Magnetic moments of DyNiSi (Pnma)

The starting structure is Materials Project mp-1212898.

VASP relaxed the atoms and the lattice in PBE, with PBE PAW potentials (Si, Ni_pv, Dy_3), a 520 eV cutoff, Gaussian smearing of 0.1 eV and 4×6×4 k-points along the computed cell's own vectors. The spins are collinear and spin–orbit coupling is left out, so no moment has an orbital part. An atom's moment is the part within a sphere round it, so the atoms' moments needn't add up to the cell's.

Computing times, on virtual CPUs of a shared Intel Xeon server
Method | k-points | Work | Runs | Total CPU time
PBE (VASP) | 4×6×4 | 1 cell of 12 atoms, relaxed | 5 | 3.6 h
A total includes any relaxation, mostly from another method's geometry, and further runs for band edges, spin states, other properties or references, whose cells and meshes can differ.

The 4f electrons of Dy are frozen in the core, as in Dy³⁺, so no computed moment includes theirs. By Hund's rules the free ion has 10 μB, from spin and orbit together, and a crystal's field can lower that. The PBE formation energy is against the pure elements, each relaxed by the same method, and has no fitted corrections. In a test on known compounds, such values lay typically 0.05 eV per atom from measured enthalpies, and over 0.18 in one case of ten. It doesn't show whether the crystal is stable against other compounds.

The crystal is orthorhombic, Pnma (No. 62), with a = 6.869 Å, b = 4.165 Å, c = 7.128 Å. These and the sites are of the conventional cell, and the computed one has 12 atoms.

Element | Site | Position | Spin moment in PBE, without the 4f electrons of Dy (μB)
Si | 4c | 0.1902, 3/4, 0.0877 | 0.00
Ni | 4c | 0.1880, 1/4, 0.9173 | 0.00
Dy | 4c | 0.4900, 1/4, 0.2009 | 0.00

Property | Method and value
Net spin moment of the 12-atom cell, without the 4f electrons of Dy | PBE gives 0.00 μB
Formation energy | PBE gives −0.820 eV/atom
Volume | PBE gives 17.00 Å³ per atom

In PBE the state given has no atom with a moment of 0.1 μB or more, and no gap or one of under 0.1 eV. Its spins started with sizes of 1.5 μB on Ni. The crystal was first relaxed from a start with parallel spins, and two other patterns of signs were then tried at that geometry. Both ended with much the same moments as the first. An order that wasn't tried may lie lower. The relaxation kept the symmetry of the atoms and their starting spins. Any distortions of under 0.02 Å were then averaged out.

The measured lattice constant b is 4.1524 Å at 295 K (Zhang et al., 2015; one of 2 reports), while PBE gives 4.165 Å. The measured lattice constant a is 6.854 Å at 295 K (Zhang et al., 2015; one of 2 reports), while PBE gives 6.869 Å. The measured lattice constant c is 7.1589 Å at 295 K (Zhang et al., 2015; one of 2 reports), while PBE gives 7.128 Å. The measured saturation moment per atom is 3.033 μB at 2 K (Zhang et al., 2015; it includes the orbital moment).